Relaxed structures: Mo2NiB2

Films of Mo2NiB2 with (010) faces were cut to different thicknesses. Each has the bulk's composition, and bare surfaces. The in-plane lattice was held at the bulk's, and all atoms relaxed.

Mo2NiB2 (Immm), relaxed in LDA (Quantum ESPRESSO):
{"group": "Immm", "cell": {"a": 3.148, "b": 4.491, "c": 7.003}, "sites": [["B", "4h", 0, 0.2034, 0.5], ["Mo", "4j", 0, 0.5, 0.1999], ["Ni", "2a", 0, 0, 0]]}

The (010) surface of Mo2NiB2 (Immm), 4.5 Å film, relaxed in LDA (Quantum ESPRESSO):
10
Lattice="7.0032 0 0 0 3.1483 0 0 0 17.0724" pbc="T T F"
B 0 1.574 6.791
Ni 3.502 1.574 7.381
Mo 1.368 0 7.452
Mo 5.635 0 7.452
B 3.502 0 8.539
B 0 1.574 8.533
Mo 2.134 1.574 9.62
Mo 4.869 1.574 9.62
Ni 0 0 9.691
B 3.502 0 10.282

The (010) surface of Mo2NiB2 (Immm), 6.7 Å film, relaxed in LDA (Quantum ESPRESSO):
15
Lattice="7.0032 0 0 0 3.1483 0 0 0 19.3178" pbc="T T F"
B 0 1.574 6.708
Mo 1.378 0 7.431
Mo 5.625 0 7.431
Ni 3.502 1.574 7.446
B 0 1.574 8.417
B 3.502 0 8.682
Ni 0 0 9.659
Mo 2.107 1.574 9.659
Mo 4.897 1.574 9.659
B 3.502 0 10.636
B 0 1.574 10.901
Mo 1.378 0 11.887
Mo 5.625 0 11.887
Ni 3.502 1.574 11.871
B 0 1.574 12.61

The (010) surface of Mo2NiB2 (Immm), 9.0 Å film, relaxed in LDA (Quantum ESPRESSO):
20
Lattice="7.0032 0 0 0 3.1483 0 0 0 21.5633" pbc="T T F"
B 0 1.574 6.714
Mo 1.37 0 7.431
Mo 5.634 0 7.431
Ni 3.502 1.574 7.429
B 0 1.574 8.425
B 3.502 0 8.659
Mo 2.103 1.574 9.645
Mo 4.9 1.574 9.645
Ni 0 0 9.693
B 3.502 0 10.54
B 0 1.574 11.024
Mo 1.398 0 11.918
Mo 5.605 0 11.918
Ni 3.502 1.574 11.871
B 0 1.574 12.905
B 3.502 0 13.138
Ni 0 0 14.134
Mo 2.132 1.574 14.132
Mo 4.871 1.574 14.132
B 3.502 0 14.849
